Monoclinic Ce2CoGe from first principles

Ce2CoGe was derived from La2IrGe (P21/m) by replacing La by Ce, then replacing Ir by Co.

The geometry is from PBEsol (VASP, 500 eV cutoff) under symmetry constraints. Values from the machine-learned potential MACE-MPA-0 follow a separate relaxation.

Computing times, on virtual CPUs of a shared Intel Xeon server
Method | k-points | One run
PBEsol (VASP) | 6×9×5 | 2.6 min on 8 CPUs
MACE-MPA-0 | n/a | under 1 s on 1 CPU
One run is the wall time to compute the 8-atom cell from scratch, at fixed geometry with those k-points, plus any analysis of its bands, orbitals and charges, which differs between methods.

A machine-learned potential finds that this structure, once disturbed, distorts and gains at least 10 meV per atom. The properties listed below are for a state with no moment on Co. The density of states is a broadened average over interpolated bands, and can be 20% or more from the value at the Fermi level itself.

Property | Method and value
Formation energy (eV/atom) | PBEsol gives −0.440, MACE-MPA-0 gives −0.490
Volume per atom (Å³) | PBEsol gives 20.48, MACE-MPA-0 gives 22.09
Density of states at E_F (states/eV per atom) | PBEsol gives 1.75

It has no band gap in PBEsol, and the states at the Fermi level are mainly Ce f. PBEsol in the program GPAW has no result, as it didn't converge within the allowed steps.

At 0 K, MACE-MPA-0 finds almost no stiffness against one strain.

The crystal is monoclinic (P21/m). Its primitive cell in extended XYZ format, in Å:
8
Lattice="5.9093 0 -0.1604 0 3.7735 0 -3.0541 0 7.4309" pbc="T T T"
Ge 2.856 2.83 2.07
Ge 0 0.943 5.2
Ce -0.118 2.83 2.88
Ce 2.973 0.943 4.39
Ce 1.497 2.83 6.993
Ce 1.358 0.943 0.278
Co -1.48 2.83 5.798
Co 4.335 0.943 1.472